Relaxed structures: PtAl

In PtAl, every Al atom was replaced by Ti, Ni or Cu. Each began in the structure of PtAl, and the atoms and the lattice relaxed within its symmetry.

PtAl (P213), relaxed in WC (Quantum ESPRESSO):
{"group": "P2_13", "cell": {"a": 4.874}, "sites": [["Al", "4a", 0.0941, 0.5941, 0.9059], ["Pt", "4a", 0.0958, 0.0958, 0.0958]]}

PtAl (P213), relaxed in r2SCAN+rVV10 (our DFT code):
{"group": "P2_13", "cell": {"a": 4.866}, "sites": [["Al", "4a", 0.0942, 0.5942, 0.9058], ["Pt", "4a", 0.0953, 0.0953, 0.0953]]}

PtAl (P213), relaxed in HSE06 (our DFT code):
{"group": "P2_13", "cell": {"a": 4.872}, "sites": [["Al", "4a", 0.0939, 0.5939, 0.9061], ["Pt", "4a", 0.0974, 0.0974, 0.0974]]}

PtTi (P213), relaxed in r2SCAN (our DFT code):
{"group": "P2_13", "cell": {"a": 5.053}, "sites": [["Pt", "4a", 0.0821, 0.0821, 0.0821], ["Ti", "4a", 0.0916, 0.5916, 0.9084]]}

PtTi (P213), relaxed in r2SCAN+rVV10 (our DFT code):
{"group": "P2_13", "cell": {"a": 5.035}, "sites": [["Pt", "4a", 0.084, 0.084, 0.084], ["Ti", "4a", 0.0918, 0.5918, 0.9082]]}

PtTi (P213), relaxed in HSE06 (our DFT code):
{"group": "P2_13", "cell": {"a": 5.044}, "sites": [["Pt", "4a", 0.08, 0.08, 0.08], ["Ti", "4a", 0.091, 0.591, 0.909]]}

PtNi (P213), spin-polarized, unstable to distortion according to a learned potential, relaxed in r2SCAN (our DFT code):
{"group": "P2_13", "cell": {"a": 4.768}, "sites": [["Ni", "4a", 0.0947, 0.5947, 0.9053], ["Pt", "4a", 0.0943, 0.0943, 0.0943]]}

PtNi (P213), spin-polarized, unstable to distortion according to a learned potential, relaxed in PBEsol (our DFT code):
{"group": "P2_13", "cell": {"a": 4.723}, "sites": [["Ni", "4a", 0.0979, 0.5979, 0.9021], ["Pt", "4a", 0.0971, 0.0971, 0.0971]]}

PtNi (P213), spin-polarized, unstable to distortion according to a learned potential, relaxed in r2SCAN+rVV10 (our DFT code):
{"group": "P2_13", "cell": {"a": 4.748}, "sites": [["Ni", "4a", 0.095, 0.595, 0.905], ["Pt", "4a", 0.0945, 0.0945, 0.0945]]}

PtNi (P213), spin-polarized, unstable to distortion according to a learned potential, relaxed in HSE06 (our DFT code):
{"group": "P2_13", "cell": {"a": 4.835}, "sites": [["Ni", "4a", 0.0943, 0.5943, 0.9057], ["Pt", "4a", 0.0946, 0.0946, 0.0946]]}

PtCu (P213), unstable to distortion according to a learned potential, relaxed in r2SCAN (our DFT code):
{"group": "P2_13", "cell": {"a": 4.796}, "sites": [["Cu", "4a", 0.0968, 0.5968, 0.9032], ["Pt", "4a", 0.0979, 0.0979, 0.0979]]}

PtCu (P213), unstable to distortion according to a learned potential, relaxed in PBEsol (our DFT code):
{"group": "P2_13", "cell": {"a": 4.77}, "sites": [["Cu", "4a", 0.097, 0.597, 0.903], ["Pt", "4a", 0.098, 0.098, 0.098]]}

PtCu (P213), unstable to distortion according to a learned potential, relaxed in WC (Quantum ESPRESSO):
{"group": "P2_13", "cell": {"a": 4.776}, "sites": [["Cu", "4a", 0.0969, 0.5969, 0.9031], ["Pt", "4a", 0.0978, 0.0978, 0.0978]]}

PtCu (P213), unstable to distortion according to a learned potential, relaxed in r2SCAN+rVV10 (our DFT code):
{"group": "P2_13", "cell": {"a": 4.775}, "sites": [["Cu", "4a", 0.0969, 0.5969, 0.9031], ["Pt", "4a", 0.0977, 0.0977, 0.0977]]}

PtCu (P213), unstable to distortion according to a learned potential, relaxed in HSE06 (our DFT code):
{"group": "P2_13", "cell": {"a": 4.812}, "sites": [["Cu", "4a", 0.0971, 0.5971, 0.9029], ["Pt", "4a", 0.0983, 0.0983, 0.0983]]}

PtTi (P213), held on the lattice of PtAl, relaxed in r2SCAN (our DFT code):
{"group": "P2_13", "cell": {"a": 4.879}, "sites": [["Pt", "4a", 0.0917, 0.0917, 0.0917], ["Ti", "4a", 0.094, 0.594, 0.906]]}

PtTi (P213), held on the lattice of PtAl, relaxed in PBEsol (our DFT code):
{"group": "P2_13", "cell": {"a": 4.868}, "sites": [["Pt", "4a", 0.095, 0.095, 0.095], ["Ti", "4a", 0.0947, 0.5947, 0.9053]]}

PtTi (P213), held on the lattice of PtAl, relaxed in r2SCAN+rVV10 (our DFT code):
{"group": "P2_13", "cell": {"a": 4.866}, "sites": [["Pt", "4a", 0.0922, 0.0922, 0.0922], ["Ti", "4a", 0.0941, 0.5941, 0.9059]]}

PtTi (P213), held on the lattice of PtAl, relaxed in HSE06 (our DFT code):
{"group": "P2_13", "cell": {"a": 4.872}, "sites": [["Pt", "4a", 0.0889, 0.0889, 0.0889], ["Ti", "4a", 0.0938, 0.5938, 0.9062]]}
